Relaxed structures: GaLaO3

Biaxial strain was applied to GaLaO3 in the (0001) plane. Positive strain is tensile. Indices refer to the conventional cell of the ordered crystal (R-3c). The atoms and the rest of the lattice relaxed, so that the only stress is the imposed one.

GaLaO3 (R-3c), -1.2% biaxial strain in the (0001) plane, relaxed in PBE:
{"group": "R-3c", "cell": {"a": 5.528, "c": 13.569}, "sites": [["Ga", "6b", 0, 0, 0], ["La", "6a", 0, 0, 0.25], ["O", "18e", 0, 0.4342, 0.75]]}

GaLaO3 (R-3c), -1.2% biaxial strain in the (0001) plane, relaxed in r2SCAN:
{"group": "R-3c", "cell": {"a": 5.465, "c": 13.457}, "sites": [["Ga", "6b", 0, 0, 0], ["La", "6a", 0, 0, 0.25], ["O", "18e", 0, 0.4421, 0.25]]}

GaLaO3 (R-3c), +1.2% biaxial strain in the (0001) plane, relaxed in PBE:
{"group": "R-3c", "cell": {"a": 5.662, "c": 13.36}, "sites": [["Ga", "6b", 0, 0, 0], ["La", "6a", 0, 0, 0.25], ["O", "18e", 0, 0.4283, 0.25]]}

GaLaO3 (R-3c), +2.4% biaxial strain in the (0001) plane, relaxed in PBE:
{"group": "R-3c", "cell": {"a": 5.729, "c": 13.265}, "sites": [["Ga", "6b", 0, 0, 0], ["La", "6a", 0, 0, 0.25], ["O", "18e", 0, 0.4257, 0.25]]}

GaLaO3 (R-3c), +2.4% biaxial strain in the (0001) plane, other dimensions held, relaxed in PBE:
{"group": "R-3c", "cell": {"a": 5.729, "c": 13.461}, "sites": [["Ga", "6b", 0, 0, 0], ["La", "6a", 0, 0, 0.25], ["O", "18e", 0, 0.4254, 0.25]]}

GaLaO3 (R-3c), +2.4% biaxial strain in the (0001) plane, other dimensions held, relaxed in r2SCAN:
{"group": "R-3c", "cell": {"a": 5.664, "c": 13.351}, "sites": [["Ga", "6b", 0, 0, 0], ["La", "6a", 0, 0, 0.25], ["O", "18e", 0, 0.4333, 0.25]]}
